Relaxed structures: TiVO3

One point defect at a time was put into TiVO3: Ti-on-V antisite; O interstitial. The perfect cell has 40 atoms. Its lattice was held, and the atoms relaxed.

A neutral Ti-on-V antisite in TiVO3 (R3c), 40-atom cell, spin-polarized, not the ground state, relaxed in r2SCAN (VASP):
{"group": "R3", "cell": {"a": 10.093, "c": 14.135}, "sites": [["O", "9b", 0.0058, 0.8485, 0.7473], ["O", "9b", 0.0066, 0.3254, 0.0833], ["O", "9b", 0.0066, 0.6592, 0.2492], ["O", "9b", 0.0076, 0.1782, 0.5827], ["O", "9b", 0.0079, 0.8262, 0.0837], ["O", "9b", 0.0083, 0.1604, 0.2501], ["O", "9b", 0.173, 0.0143, 0.9155], ["O", "9b", 0.1734, 0.1586, 0.4162], ["Ti", "3a", 0, 0, 0.3504], ["Ti", "3a", 0, 0, 0.65], ["Ti", "3a", 0, 0, 0.8498], ["Ti", "9b", 0.0025, 0.5035, 0.8492], ["Ti", "9b", 0.1668, 0.3354, 0.6827], ["V", "3a", 0, 0, 0.1537], ["V", "9b", 0.0001, 0.5002, 0.1524], ["V", "9b", 0.1662, 0.3334, 0.9863]]}

A neutral Ti-on-V antisite in TiVO3 (R3c), 40-atom cell, spin-polarized, not the ground state, relaxed in PBEsol (Quantum ESPRESSO) (doubtful):
{"group": "R3", "cell": {"a": 9.861, "c": 14.029}, "sites": [["O", "9b", 0.003, 0.8434, 0.7473], ["O", "9b", 0.0077, 0.3347, 0.083], ["O", "9b", 0.0087, 0.6725, 0.5825], ["O", "9b", 0.0115, 0.8376, 0.0833], ["O", "9b", 0.0122, 0.1772, 0.5827], ["O", "9b", 0.1595, 0.001, 0.2504], ["O", "9b", 0.1643, 0.6729, 0.0833], ["O", "9b", 0.1646, 0.4937, 0.5821], ["Ti", "3a", 0, 0, 0.3458], ["Ti", "3a", 0, 0, 0.6529], ["Ti", "3a", 0, 0, 0.8437], ["Ti", "9b", 0.0005, 0.5006, 0.8448], ["Ti", "9b", 0.1702, 0.8288, 0.6778], ["V", "3a", 0, 0, 0.1599], ["V", "9b", 0.1668, 0.3348, 0.9917], ["V", "9b", 0.1673, 0.8309, 0.4903]]}

A neutral O interstitial in TiVO3 (R3c), 40-atom cell, spin-polarized, not the ground state, relaxed in r2SCAN (VASP):
41
Lattice="-5.0466 -2.9137 4.7115 5.0466 -2.9137 4.7115 0 5.8274 4.7115" pbc="T T T"
V 0.036 -0.029 2.089
O 0.727 -1.434 3.478
O -1.555 0.029 3.455
O 0.869 1.283 3.523
V 0.031 3.036 4.303
V -2.502 -1.543 4.41
V 2.525 -1.471 4.509
Ti 0.001 -0.039 4.92
O -3.144 -0.235 5.645
O -0.695 1.545 5.76
O 1.509 2.983 5.82
O 1.785 -2.861 5.894
O -0.882 -1.436 5.855
O 4.102 -1.364 5.89
O 1.643 -0.169 5.893
O -0.964 4.148 5.885
O -3.075 -2.802 6.023
V -2.562 1.36 6.677
V 2.419 1.474 6.832
V 0.029 -2.948 6.955
O -4.536 0.782 7.139
Ti -0.032 2.915 7.23
Ti 2.465 -1.497 7.337
Ti -2.441 -1.531 7.359
O 0.8 -4.36 8.159
O -1.86 0.121 8.164
O 3.172 0.065 8.229
O 0.891 1.522 8.213
O -1.722 2.686 8.167
O 3.305 2.754 8.21
O -1.518 -2.861 8.317
O 0.818 -1.59 8.325
O -4.272 1.959 8.986
V -0.078 0.065 9.21
Ti 2.431 1.438 9.66
Ti -2.494 1.472 9.687
Ti 0.039 -2.772 9.984
O -1.026 -1.217 10.394
O 1.488 0.021 10.565
O -0.833 1.372 10.623
Ti 0.012 -0.178 12.117

A neutral O interstitial in TiVO3 (R3c), 40-atom cell, spin-polarized, not the ground state, relaxed in PBEsol (Quantum ESPRESSO) (doubtful):
41
Lattice="-4.9304 -2.8466 4.6762 4.9304 -2.8466 4.6762 0 5.6932 4.6762" pbc="T T T"
V 0.036 -0.044 2.09
O 0.79 -1.375 3.439
O -1.516 -0.068 3.407
O 0.787 1.284 3.489
V 0.01 3.004 4.286
V -2.424 -1.532 4.43
V 2.449 -1.415 4.54
Ti 0 -0.07 4.827
O -2.982 -0.171 5.586
O -0.747 1.531 5.696
O 1.484 2.852 5.733
O 1.652 -2.762 5.829
O -0.847 -1.491 5.81
O 4.023 -1.418 5.832
O 1.64 -0.1 5.876
O -0.932 4.094 5.869
O -3.043 -2.768 6.004
V -2.47 1.315 6.709
V 2.34 1.463 6.842
V 0.02 -2.88 6.948
O -4.385 0.74 7.084
Ti -0.025 2.835 7.106
Ti 2.445 -1.467 7.203
Ti -2.427 -1.445 7.24
O -1.655 0.127 8.087
O 3.14 0.098 8.147
O -1.715 2.667 8.092
O 0.796 -4.182 8.179
O 0.825 1.4 8.154
O 3.141 2.774 8.153
O -1.499 -2.824 8.281
O 0.768 -1.516 8.264
O -4.241 1.955 8.949
V -0.065 0.032 9.219
Ti -2.431 1.441 9.53
Ti 2.356 1.407 9.522
Ti 0.062 -2.716 9.826
O -1.067 -1.194 10.352
O 1.497 -0.033 10.54
O -0.739 1.329 10.575
Ti -0.023 -0.199 11.976
